Crystal record: CaGd2Cu13Tl2 (R-3m)

The starting structure is that of Ca3Mg2Ni13 (R-3m), with the Ca on one of its sites replaced by Gd, Mg replaced by Tl, and Ni replaced by Cu.

Method
VASP relaxed the atoms and the lattice in PBE+U, with PBE PAW potentials (Ca_pv, Cu, Gd, Tl_d), a 520 eV cutoff, Gaussian smearing of 0.1 eV, U = 6 eV on Gd f and 6×6×6 k-points along the computed cell's own vectors. The spins are collinear and spin–orbit coupling is left out, so no moment has an orbital part. An atom's moment is the part within a sphere round it, so the atoms' moments needn't add up to the cell's. In a test, a search of spin orders like the one below ended with antiparallel spins for three in four known antiferromagnets, and with parallel ones for seven in eight ferromagnets.

Computing times, on virtual CPUs of a shared Intel Xeon server
Method | k-points | Work | Runs | Total CPU time
PBE+U (VASP) | 6×6×6 | 1 cell of 18 atoms, relaxed | 4 | 17 h
A total includes any relaxation, mostly from another method's geometry, and further runs for band edges, spin states, other properties or references, whose cells and meshes can differ.

The PBE+U formation energy is against the pure elements, each relaxed by the same method, and has no fitted corrections. In a test on known compounds, such values lay typically 0.05 eV per atom from measured enthalpies, and over 0.18 in one case of ten. It doesn't show whether the crystal is stable against other compounds.

Structure
The crystal is trigonal (R-3m). Its 18-atom cell in POSCAR format:
CaGd2Cu13Tl2
1.0
-5.1371 0 0
2.5686 -4.4489 0
2.5686 1.483 12.8337
Ca Cu Gd Tl
1 13 2 2
Direct
0 0.5 0.5
0.6689 0.8345 0.5034
0.3311 0.1655 0.4966
0.1107 0.0553 0.6592
0.6039 0.0553 0.6592
0.6039 0.5485 0.6592
0.8893 0.9447 0.3408
0.3961 0.9447 0.3408
0.3961 0.4515 0.3408
0.4459 0.723 0.1689
0.5541 0.277 0.8311
0.5 0.5 0
0.5 0 0
0 0.5 0
0.9102 0.9551 0.8653
0.0898 0.0449 0.1347
0.1804 0.5902 0.7706
0.8196 0.4098 0.2294

Spin moments in μB, in the same order of atoms:
PBE+U: 0.00 0.00 0.00 0.00 0.00 0.00 0.00 0.00 0.00 0.00 0.00 0.04 0.04 0.04 6.98 6.98 0.00 0.00

Results
Property | Method and value
Net spin moment of the 18-atom cell | PBE+U gives 14.90 μB
Formation energy | PBE+U gives −0.119 eV/atom
Volume | PBE+U gives 16.29 Å³ per atom

In PBE+U the state given has parallel spins, and no gap or one of under 0.1 eV. Its spins started with sizes of 7 μB on Gd. The crystal was first relaxed from a start with parallel spins, and one other pattern of signs was then tried at that geometry. The first state is the one given. The other had antiparallel spins that cancel, and lay 27 meV per atom of Gd above it. An order that wasn't tried may lie lower. The relaxation kept the symmetry of the atoms and their starting spins. Any distortions of under 0.02 Å were then averaged out.